Relaxed structures: W3Mo

One point defect at a time was put into W3Mo: W vacancy (next to 8 W); W vacancy (next to 4 Mo and 4 W); Mo-on-W antisite (next to 4 Mo and 4 W). The perfect cell has 32 atoms. Its lattice was held, and the atoms relaxed.

W3Mo (Fm-3m), relaxed in r2SCAN:
{"group": "Fm-3m", "cell": {"a": 6.328}, "sites": [["Mo", "4b", 0, 0, 0.5], ["W", "4a", 0, 0, 0], ["W", "8c", 0.25, 0.25, 0.25]]}

A neutral W vacancy (next to 8 W) in W3Mo (Fm-3m), 32-atom cell, relaxed in r2SCAN:
{"group": "Fm-3m", "cell": {"a": 12.656}, "sites": [["Mo", "8c", 0.25, 0.25, 0.25], ["Mo", "24e", 0, 0, 0.2479], ["W", "4b", 0, 0, 0.5], ["W", "24d", 0, 0.25, 0.25], ["W", "32f", 0.124, 0.124, 0.124], ["W", "32f", 0.1249, 0.1249, 0.3751]]}

A neutral W vacancy (next to 8 W) in W3Mo (Fm-3m), 32-atom cell, relaxed in PBEsol:
{"group": "Fm-3m", "cell": {"a": 12.593}, "sites": [["Mo", "8c", 0.25, 0.25, 0.25], ["Mo", "24e", 0, 0, 0.248], ["W", "4b", 0, 0, 0.5], ["W", "24d", 0, 0.25, 0.25], ["W", "32f", 0.1239, 0.1239, 0.1239], ["W", "32f", 0.1248, 0.1248, 0.3752]]}

A neutral W vacancy (next to 4 Mo and 4 W) in W3Mo (Fm-3m), 32-atom cell, relaxed in r2SCAN:
{"group": "F-43m", "cell": {"a": 12.656}, "sites": [["Mo", "16e", 0.1239, 0.1239, 0.8761], ["Mo", "16e", 0.1247, 0.1247, 0.3753], ["W", "4b", 0, 0, 0.5], ["W", "4c", 0.25, 0.25, 0.25], ["W", "4d", 0.25, 0.25, 0.75], ["W", "16e", 0.1244, 0.1244, 0.1244], ["W", "16e", 0.1248, 0.1248, 0.6248], ["W", "24f", 0, 0, 0.2478], ["W", "24g", 0.0002, 0.25, 0.25]]}

A neutral W vacancy (next to 4 Mo and 4 W) in W3Mo (Fm-3m), 32-atom cell, relaxed in PBEsol:
{"group": "F-43m", "cell": {"a": 12.593}, "sites": [["Mo", "16e", 0.1239, 0.1239, 0.8761], ["Mo", "16e", 0.1246, 0.1246, 0.3754], ["W", "4b", 0, 0, 0.5], ["W", "4c", 0.25, 0.25, 0.25], ["W", "4d", 0.25, 0.25, 0.75], ["W", "16e", 0.1243, 0.1243, 0.1243], ["W", "16e", 0.1247, 0.1247, 0.6247], ["W", "24f", 0, 0, 0.2479], ["W", "24g", 0.0002, 0.25, 0.25]]}

A neutral Mo-on-W antisite (next to 4 Mo and 4 W) in W3Mo (Fm-3m), 32-atom cell, relaxed in r2SCAN:
{"group": "F-43m", "cell": {"a": 12.656}, "sites": [["Mo", "4a", 0, 0, 0], ["Mo", "16e", 0.125, 0.125, 0.875], ["Mo", "16e", 0.125, 0.125, 0.375], ["W", "4b", 0, 0, 0.5], ["W", "4c", 0.25, 0.25, 0.25], ["W", "4d", 0.25, 0.25, 0.75], ["W", "16e", 0.1249, 0.1249, 0.1249], ["W", "16e", 0.125, 0.125, 0.625], ["W", "24f", 0, 0, 0.2501], ["W", "24g", 0, 0.25, 0.25]]}

A neutral Mo-on-W antisite (next to 4 Mo and 4 W) in W3Mo (Fm-3m), 32-atom cell, relaxed in PBEsol:
{"group": "F-43m", "cell": {"a": 12.593}, "sites": [["Mo", "4a", 0, 0, 0], ["Mo", "16e", 0.1249, 0.1249, 0.8751], ["Mo", "16e", 0.125, 0.125, 0.375], ["W", "4b", 0, 0, 0.5], ["W", "4c", 0.25, 0.25, 0.25], ["W", "4d", 0.25, 0.25, 0.75], ["W", "16e", 0.1249, 0.3751, 0.3751], ["W", "16e", 0.125, 0.125, 0.625], ["W", "24f", 0, 0, 0.25], ["W", "24g", 0, 0.25, 0.25]]}
